Ru2CuPtO8 (Immm)

Ru2CuPtO8 was derived from RuPdO4 (Cmmm) by replacing 50% of the Pd by Pt in an ordered pattern, then replacing Pd by Cu.

How was it computed?
Structure relaxed by PBEsol in our DFT code. Relaxed separately: the hybrid HSE06 (our DFT code), the machine-learned potential PET-OMat-S and LDA (VASP).

Computing times, on virtual CPUs of a shared AMD EPYC server
Method | k-points | One run
PBEsol (our DFT code) | 7×7×7 | 41 s on 1 CPU
LDA (VASP) | 7×7×7 | not given
r2SCAN (our DFT code) | 7×7×7 | 38 s on 1 CPU
OFR2 (VASP) | 7×7×7 | not given
HSE06 (our DFT code) | 7×7×7 | 41 s on 8 CPUs
PET-OMat-S | n/a | under 1 s on 1 CPU
One run is the wall time to compute the 12-atom cell from scratch, at fixed geometry with those k-points, plus any analysis of its bands, orbitals and charges, which differs between methods.

HSE06 tends to make a metal's bands too wide and its moments too large, so a GGA is often nearer to measurement. The density of states is a broadened average over interpolated bands, and can be 20% or more from the value at the Fermi level itself.

What does the calculation predict?
Formation energy (eV/atom): PBEsol gives −0.842, HSE06 gives −0.622, LDA gives −1.174
Volume per atom (Å³): PBEsol gives 10.34, HSE06 gives 10.20, PET-OMat-S gives 10.71, LDA gives 10.11
Bulk modulus (GPa): PET-OMat-S gives 202
Density of states within 0.4 eV of E_F (states/eV per atom): PBEsol gives 0.64, HSE06 gives 0.26, LDA gives 0.63
Highest phonon at Γ (cm⁻¹): PBEsol gives 729, PET-OMat-S gives 700

It has no band gap in PBEsol, and the states at the Fermi level are mainly O p and Ru d. It has none in HSE06 either. PBEsol+DMFT in the program w2dynamics has no result, as its moments came out too far above those with which the cell was relaxed.

What is known of its stability?
At 0 K, PBEsol finds almost no stiffness against one strain.

Where are the atoms?
data_Ru2CuPtO8
_symmetry_space_group_name_H-M 'Immm'
_symmetry_Int_Tables_number 71
_cell_length_a 6.196
_cell_length_b 6.269
_cell_length_c 6.387
_cell_angle_alpha 90
_cell_angle_beta 90
_cell_angle_gamma 90
loop_
_atom_site_label
_atom_site_fract_x
_atom_site_fract_y
_atom_site_fract_z
O1 0.2477 0.201 0
O2 0 0.5 0.1882
O3 0 0 0.3089
Ru1 0.2459 0.5 0
Pt1 0 0 0
Cu1 0.5 0 0